Relaxed structures from a DFT study of Sn on C's site in SiC (F-43m)

They can include metastable forms and reference structures, such as a clean host or a free molecule. Learned potentials proposed many of the starting structures, and made any amorphous part.

A periodic cell (C71Si72Sn, charge +2, atomic moments summing to 1.3 μB), relaxed in r2SCAN:
144
Lattice="-8.7134 -6.535 6.535 -8.7134 -6.535 -6.535 8.7134 -6.535 6.535" pbc="T T T"
Si -6.284 -6.804 -4.08
C -7.637 -7.685 -3.2
C -5.396 -5.437 -3.212
Si -10.883 -8.71 -2.181
Si -6.53 -8.77 -2.118
Si -4.307 -6.55 -2.123
C -9.809 -11.982 -1.086
C -11.971 -9.797 -1.1
C -7.631 -9.83 -1.062
C -3.266 -9.803 -1.091
C -9.805 -7.631 -1.077
C -5.444 -7.632 -1.079
C -3.248 -5.442 -1.068
Si -8.717 -13.057 0.012
Si -10.89 -10.889 -0.005
Si -6.531 -10.906 0.012
Si -2.202 -10.891 0.006
Si -8.718 -8.725 0.01
Si -4.353 -8.72 0.007
Si -6.538 -6.541 0.009
Si -2.163 -6.535 0.008
Si -4.365 -4.365 0.005
Si -2.224 -2.23 -0.015
C -9.809 -14.155 1.089
C -5.438 -14.155 1.089
C -11.98 -11.982 1.088
C -7.624 -11.98 1.089
C -3.267 -11.982 1.091
Sn 1.093 -11.95 1.088
C -9.809 -9.809 1.092
C -5.439 -9.809 1.087
C -1.142 -9.752 1.091
C -7.624 -7.634 1.089
C -3.281 -7.608 1.084
C 1.09 -7.627 1.089
C -5.454 -5.447 1.089
C -1.069 -5.449 1.083
C -3.278 -3.288 1.092
C 1.089 -3.273 1.09
C -1.137 -1.138 1.097
Si -8.715 -15.239 2.17
Si -10.889 -13.072 2.18
Si -6.531 -13.057 2.165
Si -2.206 -13.066 2.19
Si -13.047 -10.89 2.172
Si -8.716 -10.905 2.167
Si -4.358 -10.89 2.184
Si -10.895 -8.719 2.172
Si -6.53 -8.723 2.168
Si -2.223 -8.669 2.194
Si 2.176 -8.697 2.178
Si -8.709 -6.541 2.17
Si -4.36 -6.528 2.17
Si 0.005 -6.534 2.184
Si -2.157 -4.364 2.163
Si 2.171 -4.367 2.188
Si 0.001 -2.209 2.181
Si -0.269 -10.669 2.47
C -7.627 -14.132 3.237
C -7.616 -9.828 3.242
C -3.233 -5.452 3.23
C -11.975 -14.165 3.276
C -3.269 -14.163 3.271
C -9.808 -11.982 3.266
C -5.439 -11.982 3.265
C -11.982 -9.804 3.27
C -3.276 -9.798 3.279
C 1.092 -9.742 3.339
C -9.803 -7.632 3.258
C -5.442 -7.631 3.257
C -1.089 -7.62 3.276
C 3.264 -7.625 3.27
C 1.087 -5.449 3.278
C -1.086 -3.272 3.269
C 3.267 -3.275 3.276
C -1.183 -11.99 3.368
Si -6.527 -15.195 4.298
Si -8.713 -13.066 4.348
Si -6.53 -10.9 4.349
Si -8.717 -8.768 4.299
Si -6.522 -6.533 4.318
Si -4.291 -4.349 4.287
Si -10.88 -15.255 4.361
Si -4.357 -13.065 4.357
Si -0.012 -13.07 4.396
Si -10.892 -10.898 4.353
Si -2.243 -10.884 4.428
Si 2.173 -10.887 4.391
Si -4.365 -8.71 4.361
Si -0.007 -8.663 4.415
Si 4.347 -8.72 4.353
Si -2.176 -6.531 4.356
Si 2.18 -6.532 4.366
Si -0.004 -4.366 4.365
Si 4.358 -4.364 4.361
C -5.351 -5.454 5.344
C -7.625 -16.273 5.369
C -9.798 -14.159 5.444
C -5.444 -14.153 5.438
C -7.621 -11.983 5.437
C -9.8 -9.81 5.438
C -5.449 -9.806 5.446
C -7.612 -7.68 5.384
C -3.266 -7.627 5.443
C 5.443 -7.63 5.438
C 3.274 -5.448 5.449
C -3.3 -11.986 5.483
C 1.088 -11.982 5.454
C -1.096 -9.796 5.461
C 3.268 -9.801 5.453
C 1.093 -7.599 5.475
Si -6.268 -17.202 6.245
Si -8.969 -6.804 6.264
Si -8.707 -15.231 6.533
Si -4.31 -15.202 6.52
Si -6.538 -13.069 6.529
Si -2.173 -13.062 6.544
Si -8.706 -10.901 6.526
Si 0.001 -10.885 6.544
Si -6.537 -8.743 6.534
Si -2.181 -8.709 6.542
Si 2.181 -8.705 6.544
Si -4.329 -6.529 6.523
Si 4.356 -6.538 6.533
Si -4.376 -10.898 6.551
C -5.388 -16.284 7.621
C -3.252 -14.141 7.63
C -5.465 -11.982 7.63
C -1.079 -11.982 7.625
C -3.256 -9.82 7.621
C 1.089 -9.795 7.625
C -5.4 -7.671 7.617
Si -4.371 -13.07 8.705
Si -2.169 -10.899 8.708
Si 2.179 -10.884 8.705
Si -4.31 -8.763 8.73
Si 4.361 -8.71 8.706
C -3.285 -11.977 9.781
C 1.092 -11.982 9.795
C -1.09 -9.801 9.794
C 3.276 -9.796 9.788
Si -2.227 -13.085 10.837
Si 0.007 -10.886 10.858
C -1.138 -11.972 11.926

A periodic cell (C71Si72Sn, charge +1, atomic moments summing to 0.7 μB), relaxed in r2SCAN:
144
Lattice="-8.7134 -6.535 6.535 -8.7134 -6.535 -6.535 8.7134 -6.535 6.535" pbc="T T T"
Si -6.309 -6.811 -4.125
C -7.626 -7.718 -3.177
C -5.385 -5.452 -3.203
Si -10.881 -8.712 -2.181
Si -8.715 -6.542 -2.155
Si -6.532 -8.777 -2.116
Si -4.312 -6.549 -2.13
C -9.81 -11.982 -1.082
C -11.972 -9.797 -1.098
C -7.626 -9.841 -1.052
C -3.265 -9.804 -1.091
C -9.802 -7.632 -1.08
C -5.441 -7.637 -1.077
C -3.247 -5.444 -1.065
Si -8.717 -13.059 0.015
Si -10.895 -10.892 -0.002
Si -6.53 -10.909 0.016
Si -2.195 -10.882 0.007
Si -8.714 -8.726 0.009
Si -4.352 -8.717 0.008
Si -0.004 -8.693 -0.003
Si -6.536 -6.543 0.003
Si -2.166 -6.532 0.01
Si -4.364 -4.366 0.003
Si -2.217 -2.226 -0.011
C -9.81 -14.155 1.091
C -5.436 -14.156 1.087
C -11.985 -11.984 1.089
C -7.623 -11.982 1.092
C -3.262 -11.982 1.09
Sn 1.111 -11.955 1.123
C -9.808 -9.81 1.091
C -5.436 -9.811 1.09
C -1.173 -9.716 1.09
C -7.62 -7.636 1.089
C -3.292 -7.594 1.087
C 1.089 -7.624 1.089
C -5.46 -5.443 1.088
C -1.069 -5.448 1.086
C -3.277 -3.287 1.092
C 1.094 -3.275 1.091
C -1.128 -1.138 1.099
Si -10.895 -13.075 2.182
Si -6.53 -13.058 2.164
Si -2.194 -13.064 2.191
Si -13.059 -10.899 2.178
Si -8.716 -10.906 2.168
Si -4.351 -10.89 2.183
Si -10.894 -8.721 2.172
Si -6.527 -8.724 2.17
Si -2.231 -8.656 2.187
Si 2.173 -8.699 2.181
Si -8.704 -6.544 2.171
Si -4.367 -6.521 2.171
Si 0.004 -6.534 2.186
Si -2.159 -4.364 2.166
Si 2.178 -4.366 2.19
Si 0.01 -2.208 2.192
Si -0.257 -10.658 2.415
C -7.627 -14.126 3.232
C -7.615 -9.831 3.241
C -3.239 -5.448 3.235
C -11.971 -14.171 3.277
C -3.265 -14.163 3.27
C -9.808 -11.982 3.264
C -5.436 -11.983 3.262
C -11.982 -9.805 3.269
C -3.275 -9.795 3.278
C 1.089 -9.732 3.343
C -9.8 -7.634 3.259
C -5.443 -7.629 3.258
C -1.093 -7.613 3.277
C 3.266 -7.623 3.27
C 1.09 -5.449 3.278
C -1.086 -3.277 3.271
C 3.274 -3.284 3.279
C -1.173 -11.983 3.357
Si -6.533 -15.19 4.295
Si -8.714 -13.065 4.347
Si -6.527 -10.903 4.349
Si -8.711 -8.769 4.303
Si -6.522 -6.535 4.326
Si -4.301 -4.35 4.297
Si -10.881 -15.254 4.361
Si -4.353 -13.065 4.357
Si -10.894 -10.901 4.354
Si -2.231 -10.886 4.416
Si 2.176 -10.893 4.375
Si -4.363 -8.711 4.361
Si -0.004 -8.663 4.41
Si 4.348 -8.721 4.352
Si -2.179 -6.53 4.359
Si 2.18 -6.532 4.367
Si -0.001 -4.368 4.369
Si 4.362 -4.366 4.362
C -7.628 -16.252 5.355
C -9.801 -14.153 5.442
C -5.443 -14.151 5.436
C -7.62 -11.983 5.437
C 1.09 -11.985 5.449
C -9.799 -9.812 5.439
C -5.444 -9.814 5.443
C -7.608 -7.687 5.384
C -3.265 -7.629 5.444
C 5.445 -7.632 5.44
C -5.362 -5.451 5.356
C -3.293 -11.987 5.479
C -1.093 -9.796 5.459
C 3.268 -9.802 5.451
C 1.092 -7.596 5.477
C 3.277 -5.451 5.451
Si -6.313 -17.201 6.256
Si -8.945 -6.788 6.276
Si -4.316 -15.207 6.523
Si -6.537 -13.069 6.53
Si -2.168 -13.065 6.541
Si -8.704 -10.901 6.53
Si 0.004 -10.888 6.538
Si -6.521 -8.744 6.539
Si -2.179 -8.714 6.543
Si 2.181 -8.706 6.541
Si -4.339 -6.543 6.532
Si 4.361 -6.537 6.534
Si -4.368 -10.901 6.551
C -5.393 -16.284 7.622
C -3.25 -14.142 7.628
C -5.461 -11.985 7.63
C -1.07 -11.988 7.624
C -3.239 -9.838 7.624
C 1.09 -9.795 7.623
C -5.361 -7.717 7.624
Si -4.367 -13.071 8.706
Si -2.16 -10.908 8.707
Si 2.178 -10.883 8.705
Si -4.301 -8.775 8.722
Si -0.001 -8.704 8.704
Si 4.362 -8.709 8.707
C -3.28 -11.982 9.783
C 1.093 -11.982 9.796
C -1.088 -9.802 9.794
C 3.274 -9.793 9.788
Si -2.219 -13.083 10.843
Si 0.008 -10.881 10.862
C -1.134 -11.973 11.927

A periodic cell (C71Si72Sn, charge +3, atomic moments summing to 2 μB), relaxed in r2SCAN:
144
Lattice="-8.7134 -6.535 6.535 -8.7134 -6.535 -6.535 8.7134 -6.535 6.535" pbc="T T T"
Si -6.254 -6.817 -4.074
C -7.633 -7.679 -3.212
C -5.391 -5.438 -3.211
Si -10.881 -8.708 -2.183
Si -6.524 -8.773 -2.119
Si -4.301 -6.554 -2.12
Si -8.713 -6.536 -2.141
C -9.807 -11.981 -1.086
C -5.442 -11.982 -1.085
C -11.972 -9.797 -1.096
C -7.63 -9.827 -1.065
C -3.268 -9.802 -1.09
C -9.801 -7.627 -1.083
C -5.444 -7.631 -1.08
C -3.249 -5.441 -1.068
Si -8.716 -13.058 0.012
Si -10.886 -10.889 -0.002
Si -6.532 -10.904 0.013
Si -2.212 -10.893 0.001
Si -8.715 -8.722 0.009
Si -4.356 -8.72 0.008
Si 0.001 -8.678 0
Si -6.538 -6.542 0.01
Si -2.166 -6.532 0.009
Si -4.368 -4.367 0.004
Si -2.233 -2.237 -0.018
C -9.806 -14.157 1.089
C -5.442 -14.157 1.09
C -11.976 -11.982 1.09
C -7.624 -11.982 1.089
C -3.271 -11.982 1.09
Sn 1.09 -11.984 1.09
C -9.806 -9.807 1.089
C -5.441 -9.807 1.09
C -1.142 -9.748 1.082
C -7.624 -7.633 1.09
C -3.285 -7.604 1.084
C 1.089 -7.619 1.09
C -5.457 -5.446 1.09
C -1.078 -5.447 1.089
C -3.285 -3.29 1.095
C 1.089 -3.276 1.09
C -1.143 -1.145 1.099
Si -10.884 -13.074 2.182
Si -6.533 -13.059 2.167
Si -2.212 -13.07 2.179
Si -13.036 -10.893 2.178
Si -8.716 -10.905 2.167
Si -4.362 -10.89 2.182
Si -10.891 -8.721 2.172
Si -6.532 -8.722 2.17
Si -2.234 -8.657 2.197
Si 2.178 -8.678 2.179
Si -8.71 -6.543 2.17
Si -4.368 -6.527 2.174
Si 0.003 -6.527 2.185
Si -2.166 -4.361 2.169
Si 2.176 -4.368 2.186
Si 0.001 -2.215 2.179
Si -0.28 -10.612 2.461
C -7.631 -14.137 3.244
C -7.617 -9.827 3.244
C -3.249 -5.453 3.246
C -11.972 -14.167 3.275
C -3.268 -14.162 3.27
C -9.806 -11.982 3.265
C -5.441 -11.982 3.265
C -1.144 -11.991 3.324
C -11.98 -9.802 3.27
C -3.275 -9.797 3.276
C 1.099 -9.749 3.322
C -9.804 -7.632 3.26
C -5.446 -7.627 3.262
C -1.091 -7.617 3.274
C 3.267 -7.62 3.27
C 1.089 -5.447 3.276
C -1.088 -3.273 3.269
C 3.27 -3.277 3.274
Si -6.525 -15.19 4.299
Si -8.715 -13.063 4.35
Si -8.723 -8.774 4.299
Si -6.535 -6.537 4.32
Si -4.301 -4.34 4.299
Si -10.88 -15.256 4.363
Si -4.356 -13.064 4.352
Si -10.891 -10.9 4.351
Si -6.533 -10.901 4.35
Si -2.233 -10.875 4.416
Si 2.178 -10.893 4.393
Si -4.368 -8.709 4.363
Si -0.01 -8.656 4.416
Si 4.346 -8.721 4.351
Si -2.178 -6.529 4.363
Si 2.181 -6.528 4.364
Si -0.002 -4.365 4.364
Si 4.357 -4.365 4.363
C -7.633 -16.285 5.392
C -9.801 -14.156 5.444
C -5.443 -14.152 5.44
C -7.624 -11.982 5.439
C -9.804 -9.812 5.44
C -5.447 -9.809 5.445
C -7.614 -7.679 5.392
C -3.267 -7.626 5.445
C 5.438 -7.632 5.439
C -5.391 -5.456 5.39
C -3.285 -11.988 5.468
C 1.09 -11.982 5.454
C -1.091 -9.797 5.455
C 3.266 -9.802 5.451
C 1.096 -7.601 5.47
Si -6.253 -17.147 6.253
Si -8.993 -6.818 6.254
Si -4.301 -15.192 6.517
Si -6.538 -13.062 6.529
Si -2.166 -13.062 6.54
Si -8.71 -10.902 6.528
Si -4.368 -10.897 6.545
Si 0.003 -10.886 6.545
Si -6.536 -8.751 6.535
Si -2.179 -8.708 6.543
Si 2.18 -8.707 6.544
Si -4.323 -6.535 6.536
Si 4.351 -6.539 6.533
C -5.391 -16.283 7.633
C -3.249 -14.139 7.631
C -5.457 -11.982 7.624
C -1.077 -11.982 7.625
C -3.25 -9.824 7.618
C 1.088 -9.796 7.625
C -5.392 -7.681 7.616
Si -4.369 -13.067 8.705
Si -2.167 -10.902 8.709
Si 2.175 -10.886 8.704
Si -4.301 -8.772 8.732
Si -0.003 -8.707 8.706
Si 4.358 -8.709 8.706
C -3.285 -11.976 9.782
C 1.089 -11.982 9.796
C -1.088 -9.802 9.798
C 3.269 -9.797 9.795
Si -2.233 -13.089 10.834
Si 0.001 -10.893 10.856
C -1.143 -11.973 11.926

A periodic cell (C35Si36Sn, charge +4, net moment 2 μB), relaxed in HSE06:
72
Lattice="0 -4.3567 8.7134 8.7134 0 4.3567 -4.3567 8.7134 0" pbc="T T T"
Sn 1.144 1.129 1.14
C -1.15 3.334 1.073
Si -2.244 4.415 2.195
Si 0.056 6.473 2.181
Si 2.472 -0.328 2.471
Si -0.343 2.475 2.464
C 1.076 -1.145 3.33
C -1.147 1.087 3.33
C 3.306 1.093 3.299
C 1.104 3.291 3.281
C -1.088 5.444 3.277
C 3.266 5.438 3.264
C 1.099 7.618 3.268
Si 2.147 6.48 4.336
Si -0.002 0.008 4.39
Si 4.41 -0.005 4.402
Si 2.183 2.183 4.376
Si 6.498 2.194 4.365
Si 4.351 4.348 4.356
Si -0.013 4.383 4.4
Si -2.172 6.485 4.42
C 3.28 -1.088 5.447
C 1.079 1.118 5.426
C 3.271 3.267 5.442
C 1.12 5.436 5.443
C 5.416 5.463 5.44
C 5.457 1.105 5.464
C -1.095 3.27 5.455
C -3.279 5.425 5.467
C 3.253 7.624 5.468
Si 0.001 -2.169 6.501
Si 6.51 0.022 6.548
Si 2.192 0.068 6.477
Si -0.003 2.186 6.542
Si 4.356 2.195 6.537
Si 2.195 4.344 6.543
Si -2.179 4.36 6.518
Si 0.065 6.547 6.493
Si 4.353 6.512 6.548
C 5.453 -1.084 7.621
C 1.075 -1.028 7.557
C -1.094 1.093 7.619
C 3.275 1.094 7.617
C -3.252 3.259 7.626
C 1.094 3.263 7.619
C 5.439 3.276 7.635
C -1.03 5.435 7.565
C 3.263 5.446 7.627
Si 2.466 -1.885 8.371
Si 6.544 -2.171 8.706
Si 0 0.032 8.705
Si 4.395 0.038 8.692
Si -2.177 2.143 8.726
Si 2.181 2.177 8.698
Si 0.031 4.35 8.703
Si 4.343 4.36 8.716
Si 6.481 2.201 8.772
C 5.439 -3.258 9.782
C 3.299 -1.073 9.809
C 7.617 -1.086 9.802
C 1.114 1.068 9.788
C 5.44 1.085 9.831
C -1.029 3.205 9.79
C 3.262 3.264 9.804
Si 4.325 2.13 10.85
Si 2.131 4.346 10.834
Si 4.388 -2.185 10.886
Si 2.181 0.007 10.874
Si 6.539 -0.008 10.904
C 7.597 -3.238 11.961
C 5.439 -1.089 11.979
Si 4.026 4.05 12.748

A periodic cell (C35Si36Sn, charge +3, net moment 3 μB), relaxed in HSE06:
72
Lattice="0 -4.3567 8.7134 8.7134 0 4.3567 -4.3567 8.7134 0" pbc="T T T"
Sn 1.091 1.081 1.091
C -1.138 3.322 1.078
Si -2.235 4.405 2.191
Si 0.047 6.475 2.181
Si 2.469 -0.291 2.467
Si -0.284 2.47 2.462
C 1.079 -1.141 3.322
C -1.13 1.085 3.319
C 3.324 1.096 3.317
C 1.105 3.319 3.312
C -1.09 5.44 3.278
C 3.266 5.434 3.263
C 1.092 7.61 3.265
Si 2.144 6.477 4.345
Si 0.002 0.004 4.386
Si 4.415 -0.007 4.403
Si 2.186 2.188 4.378
Si 6.511 2.182 4.358
Si 4.353 4.349 4.354
Si -0.01 4.387 4.41
Si -2.173 6.485 4.415
C 3.279 -1.091 5.448
C 1.084 1.113 5.429
C 3.275 3.268 5.447
C 5.421 5.459 5.441
C 5.467 1.099 5.468
C -1.094 3.267 5.454
C -3.279 5.421 5.465
C 1.103 5.433 5.455
C 3.216 7.577 5.454
Si -0.006 -2.182 6.509
Si 6.524 0.007 6.541
Si 2.192 0.056 6.484
Si -0.003 2.182 6.54
Si 4.361 2.19 6.538
Si -2.188 4.346 6.524
Si 2.19 4.345 6.544
Si 0.055 6.543 6.502
Si 4.345 6.513 6.539
C 5.454 -1.088 7.621
C 1.078 -1.04 7.566
C -1.09 1.088 7.62
C 3.277 1.09 7.616
C -3.266 3.209 7.58
C 1.091 3.26 7.619
C 5.443 3.272 7.633
C -1.047 5.434 7.574
C 3.264 5.442 7.629
Si 2.461 -1.891 8.424
Si 6.541 -2.177 8.707
Si 0.002 0.025 8.707
Si 4.405 0.039 8.694
Si -2.184 2.146 8.713
Si 2.181 2.173 8.699
Si 0.021 4.349 8.701
Si 4.343 4.352 8.716
Si 6.493 2.194 8.763
C 5.43 -3.265 9.776
C 7.621 -1.091 9.801
C 3.323 -1.048 9.81
C 1.112 1.066 9.79
C 5.452 1.079 9.812
C -1.04 3.209 9.79
C 3.259 3.255 9.797
Si 4.337 2.125 10.847
Si 2.129 4.342 10.834
Si 4.388 -2.182 10.887
Si 2.187 0.009 10.883
Si 6.541 -0.008 10.898
C 7.566 -3.26 11.928
C 5.446 -1.089 11.981
Si 4.067 4.072 12.783

A periodic cell (C35Si36Sn, charge +2, net moment 2 μB), relaxed in HSE06:
72
Lattice="0 -4.3567 8.7134 8.7134 0 4.3567 -4.3567 8.7134 0" pbc="T T T"
Sn 1.093 1.129 1.091
C -1.153 3.335 1.089
Si -2.231 4.405 2.19
Si 0.046 6.479 2.179
Si 2.453 -0.278 2.449
Si -0.284 2.411 2.456
C 1.077 -1.135 3.323
C 3.32 1.102 3.31
C 1.095 3.327 3.318
C -1.092 5.448 3.278
C 3.264 5.439 3.263
C 1.092 7.616 3.263
C -1.178 1.087 3.365
Si 2.15 6.486 4.342
Si -0.011 0.012 4.386
Si 4.412 0 4.399
Si 2.179 2.197 4.37
Si 6.515 2.192 4.365
Si -0.007 4.386 4.402
Si 4.352 4.357 4.355
Si -2.174 6.495 4.413
C 3.282 -1.084 5.442
C 1.085 1.117 5.424
C 3.276 3.272 5.446
C 1.113 5.44 5.44
C 5.417 5.468 5.444
C 5.466 1.103 5.468
C -1.095 3.27 5.453
C -3.277 5.427 5.468
C 3.211 7.583 5.457
Si 0 -2.173 6.517
Si 2.189 0.053 6.488
Si -0.003 2.185 6.536
Si 4.361 2.195 6.54
Si -2.175 4.354 6.526
Si 2.189 4.352 6.538
Si 0.063 6.541 6.49
Si 4.342 6.523 6.54
Si 6.523 0.014 6.554
C -1.001 5.435 7.528
C 5.451 -1.084 7.62
C 1.089 -1.031 7.556
C -1.088 1.089 7.621
C 3.279 1.095 7.614
C -3.265 3.217 7.583
C 1.095 3.259 7.617
C 5.437 3.28 7.637
C 3.262 5.447 7.63
Si 2.46 -1.95 8.432
Si 6.536 -2.171 8.707
Si 0.004 0.013 8.709
Si 4.399 0.039 8.7
Si -2.184 2.152 8.714
Si 2.183 2.173 8.699
Si 0.02 4.355 8.689
Si 4.343 4.359 8.719
Si 6.482 2.193 8.773
C 5.428 -3.262 9.776
C 7.617 -1.09 9.806
C 3.335 -1.036 9.801
C 1.112 1.066 9.79
C 5.438 1.087 9.824
C -1.036 3.212 9.789
C 3.256 3.261 9.799
Si 2.131 4.351 10.838
Si 4.382 -2.171 10.881
Si 2.186 -0.001 10.881
Si 6.535 -0.001 10.899
Si 4.333 2.134 10.856
C 7.569 -3.255 11.933
C 5.444 -1.085 11.983
Si 4.083 4.09 12.806

A periodic cell (C35Si36Sn), relaxed in HSE06:
72
Lattice="0 -4.3567 8.7134 8.7134 0 4.3567 -4.3567 8.7134 0" pbc="T T T"
Sn 1.091 1.088 1.09
C -1.167 3.357 1.087
Si -2.227 4.41 2.187
Si 0.041 6.478 2.177
Si 2.408 -0.231 2.409
Si -0.221 2.419 2.404
C -1.154 1.098 3.347
C 3.353 1.093 3.343
C 1.098 3.353 3.338
C -1.092 5.443 3.287
C 3.264 5.437 3.262
C 1.092 7.606 3.264
C 1.086 -1.165 3.355
Si -0.001 0.008 4.369
Si 4.415 0.002 4.398
Si 2.19 2.199 4.356
Si 6.528 2.19 4.357
Si -0.003 4.387 4.408
Si 4.354 4.366 4.356
Si -2.178 6.494 4.416
Si 2.152 6.487 4.354
C 3.286 -1.086 5.449
C 1.092 1.123 5.414
C 3.279 3.277 5.45
C 5.414 5.477 5.449
C 5.481 1.101 5.473
C -1.095 3.272 5.456
C -3.277 5.418 5.481
C 1.094 5.44 5.455
C 3.189 7.555 5.45
Si -0.01 -2.177 6.526
Si 6.545 0.01 6.548
Si 2.187 0.052 6.482
Si -0.003 2.184 6.528
Si 4.371 2.195 6.537
Si -2.186 4.345 6.544
Si 2.183 4.355 6.541
Si 0.047 6.537 6.509
Si 4.339 6.538 6.546
C 1.087 -1.008 7.535
C -1.024 5.441 7.547
C 5.456 -1.082 7.62
C -1.09 1.092 7.614
C 3.281 1.098 7.607
C -3.277 3.182 7.557
C 1.091 3.258 7.617
C 5.438 3.284 7.638
C 3.259 5.444 7.636
Si 2.401 -1.946 8.482
Si 6.528 -2.174 8.71
Si 0 0.011 8.702
Si 4.404 0.038 8.7
Si -2.186 2.166 8.711
Si 2.18 2.167 8.699
Si -0.003 4.347 8.696
Si 4.343 4.356 8.726
Si 6.502 2.191 8.757
C 5.413 -3.269 9.771
C 7.615 -1.088 9.8
C 3.351 -1.017 9.797
C 1.117 1.055 9.792
C 5.447 1.09 9.8
C -1.015 3.181 9.799
C 3.25 3.254 9.793
Si 2.125 4.351 10.841
Si 4.369 -2.175 10.885
Si 2.193 -0.005 10.885
Si 6.534 0.004 10.89
Si 4.342 2.134 10.857
C 7.536 -3.266 11.9
C 5.445 -1.08 11.981
Si 4.123 4.134 12.843

A periodic cell (C35Si36Sn, charge +1, net moment 1 μB), relaxed in HSE06:
72
Lattice="0 -4.3567 8.7134 8.7134 0 4.3567 -4.3567 8.7134 0" pbc="T T T"
Sn 1.127 1.109 1.121
C -1.176 3.36 1.083
Si -2.234 4.415 2.189
Si 0.052 6.473 2.179
Si 2.418 -0.264 2.42
Si -0.279 2.412 2.402
C 3.346 1.086 3.336
C 1.097 3.323 3.309
C -1.087 5.441 3.285
C 3.265 5.439 3.264
C 1.101 7.612 3.268
C 1.086 -1.171 3.362
C -1.166 1.094 3.358
Si 2.158 6.491 4.348
Si -0.001 0.007 4.375
Si 4.414 0.001 4.401
Si 2.188 2.19 4.355
Si 6.513 2.198 4.363
Si -0.002 4.379 4.396
Si 4.353 4.362 4.358
Si -2.175 6.488 4.421
C 3.287 -1.088 5.449
C 1.09 1.124 5.414
C 3.276 3.272 5.446
C 1.113 5.44 5.443
C 5.411 5.477 5.45
C 5.475 1.102 5.474
C -1.093 3.27 5.455
C -3.276 5.416 5.482
C 3.217 7.592 5.461
Si -0.003 -2.169 6.516
Si 2.188 0.059 6.477
Si -0.001 2.184 6.531
Si 4.365 2.194 6.539
Si -2.176 4.351 6.536
Si 2.188 4.351 6.54
Si 0.056 6.538 6.5
Si 6.531 0.018 6.559
Si 4.347 6.534 6.555
C 1.085 -1.005 7.528
C -1.011 5.437 7.538
C 5.453 -1.084 7.622
C -1.092 1.093 7.616
C 3.28 1.097 7.611
C -3.268 3.222 7.596
C 1.094 3.258 7.617
C 5.437 3.283 7.638
C 3.259 5.446 7.634
Si 2.404 -1.951 8.433
Si 6.531 -2.173 8.71
Si 0.002 0.015 8.703
Si 4.394 0.033 8.702
Si -2.177 2.16 8.725
Si 2.183 2.169 8.701
Si 0.006 4.345 8.698
Si 4.344 4.359 8.725
Si 6.492 2.193 8.766
C 5.421 -3.267 9.775
C 7.613 -1.087 9.802
C 3.332 -1.044 9.796
C 1.122 1.054 9.791
C 5.437 1.093 9.821
C -1.005 3.175 9.802
C 3.255 3.261 9.801
Si 2.128 4.353 10.842
Si 4.369 -2.183 10.886
Si 2.191 -0.009 10.878
Si 6.533 0.001 10.896
Si 4.336 2.14 10.864
C 7.555 -3.25 11.922
C 5.438 -1.083 11.979
Si 4.088 4.127 12.818

A periodic cell (C35Si36Sn, charge +2), relaxed in HSE06:
72
Lattice="0 -4.3567 8.7134 8.7134 0 4.3567 -4.3567 8.7134 0" pbc="T T T"
C -1.184 3.358 1.075
Sn 1.167 1.147 1.159
Si -2.239 4.414 2.191
Si 0.061 6.463 2.18
Si 2.433 -0.299 2.433
Si -0.334 2.398 2.396
C 3.345 1.076 3.332
C 1.1 3.282 3.275
C -1.083 5.434 3.282
C 3.267 5.435 3.264
C 1.109 7.61 3.27
C 1.088 -1.18 3.367
C -1.178 1.086 3.366
Si 2.161 6.485 4.338
Si -0.001 0.002 4.379
Si 4.415 -0.006 4.403
Si 2.191 2.175 4.355
Si 6.498 2.202 4.365
Si -0.003 4.363 4.382
Si 4.353 4.353 4.359
Si -2.17 6.48 4.423
C 3.29 -1.094 5.449
C 1.089 1.12 5.412
C 3.275 3.265 5.441
C 1.131 5.434 5.43
C 5.409 5.472 5.448
C 5.471 1.099 5.472
C -1.094 3.265 5.454
C -3.276 5.413 5.481
C 3.253 7.629 5.473
Si 0.001 -2.163 6.504
Si 2.19 0.06 6.471
Si 0.001 2.18 6.531
Si 4.362 2.191 6.538
Si 2.195 4.343 6.538
Si -2.167 4.358 6.527
Si 0.065 6.533 6.49
Si 6.517 0.022 6.565
Si 4.358 6.526 6.562
C 1.081 -1.005 7.519
C -0.997 5.429 7.529
C 5.452 -1.089 7.621
C -1.096 1.093 7.616
C 3.279 1.092 7.612
C -3.257 3.269 7.642
C 1.098 3.255 7.616
C 5.435 3.279 7.638
C 3.259 5.444 7.63
Si 2.406 -1.959 8.383
Si 6.534 -2.174 8.708
Si 0.001 0.015 8.7
Si 4.383 0.024 8.699
Si -2.169 2.152 8.739
Si 2.183 2.165 8.699
Si 0.016 4.338 8.698
Si 4.346 4.359 8.722
Si 6.482 2.192 8.772
C 5.428 -3.267 9.778
C 3.313 -1.074 9.795
C 7.609 -1.088 9.8
C 1.125 1.049 9.788
C 5.426 1.092 9.838
C -0.995 3.167 9.804
C 3.257 3.263 9.805
Si 2.126 4.349 10.837
Si 4.371 -2.193 10.887
Si 2.188 -0.017 10.867
Si 6.532 -0.004 10.901
Si 4.325 2.139 10.866
C 7.572 -3.237 11.938
C 5.432 -1.087 11.976
Si 4.04 4.106 12.779
